Relaxed structures: Cd2Mn2SeTe3

A uniaxial stress strained Cd2Mn2SeTe3 along [1-100]. Positive strain is tensile. The atoms and the rest of the lattice relaxed, so that the only stress is the imposed one.

Cd2Mn2SeTe3 (P3m1), +0.5% uniaxial strain along [1-100], spin-polarized, relaxed in PBE (VASP):
{"group": "Cm", "cell": {"a": 7.235, "b": 4.146, "c": 13.658, "beta": 90.01}, "sites": [["Cd", "2a", 0.1664, 0.5, 0.9954], ["Cd", "2a", 0.1666, 0.5, 0.51], ["Mn", "2a", 0.1665, 0.5, 0.2535], ["Mn", "2a", 0.1665, 0.5, 0.7384], ["Se", "2a", 0.0007, 0, 0.6353], ["Te", "2a", 0.3333, 0, 0.3719], ["Te", "2a", 0.3335, 0, 0.8596], ["Te", "2a", 0.4997, 0.5, 0.1359]]}

Cd2Mn2SeTe3 (P3m1), +1% uniaxial strain along [1-100], spin-polarized, relaxed in PBE (VASP):
{"group": "Cm", "cell": {"a": 7.271, "b": 4.136, "c": 13.641, "beta": 90.02}, "sites": [["Cd", "2a", 0.1662, 0.5, 0.9954], ["Cd", "2a", 0.1664, 0.5, 0.5099], ["Mn", "2a", 0.1663, 0.5, 0.7384], ["Mn", "2a", 0.1665, 0.5, 0.2535], ["Se", "2a", 0.0014, 0, 0.6353], ["Te", "2a", 0.3334, 0, 0.3719], ["Te", "2a", 0.3337, 0, 0.8596], ["Te", "2a", 0.4995, 0.5, 0.1359]]}

Cd2Mn2SeTe3 (P3m1), +1.5% uniaxial strain along [1-100], spin-polarized, relaxed in PBE (VASP):
{"group": "Cm", "cell": {"a": 7.307, "b": 4.127, "c": 13.623, "beta": 90.1}, "sites": [["Cd", "2a", 0.1659, 0.5, 0.9954], ["Cd", "2a", 0.1665, 0.5, 0.5099], ["Mn", "2a", 0.1656, 0.5, 0.7385], ["Mn", "2a", 0.1665, 0.5, 0.2535], ["Se", "2a", 0.0021, 0, 0.6353], ["Te", "2a", 0.3336, 0, 0.372], ["Te", "2a", 0.3337, 0, 0.8597], ["Te", "2a", 0.4994, 0.5, 0.1358]]}

Cd2Mn2SeTe3 (P3m1), +1.5% uniaxial strain along [1-100], other dimensions held, spin-polarized, relaxed in PBE (VASP):
{"group": "Cm", "cell": {"a": 7.307, "b": 4.156, "c": 13.674, "beta": 90.0}, "sites": [["Cd", "2a", 0.1661, 0.5, 0.5098], ["Cd", "2a", 0.1662, 0.5, 0.9953], ["Mn", "2a", 0.1663, 0.5, 0.7385], ["Mn", "2a", 0.1665, 0.5, 0.2534], ["Se", "2a", 0.0017, 0, 0.6353], ["Te", "2a", 0.3331, 0, 0.3721], ["Te", "2a", 0.3337, 0, 0.8598], ["Te", "2a", 0.4997, 0.5, 0.1358]]}
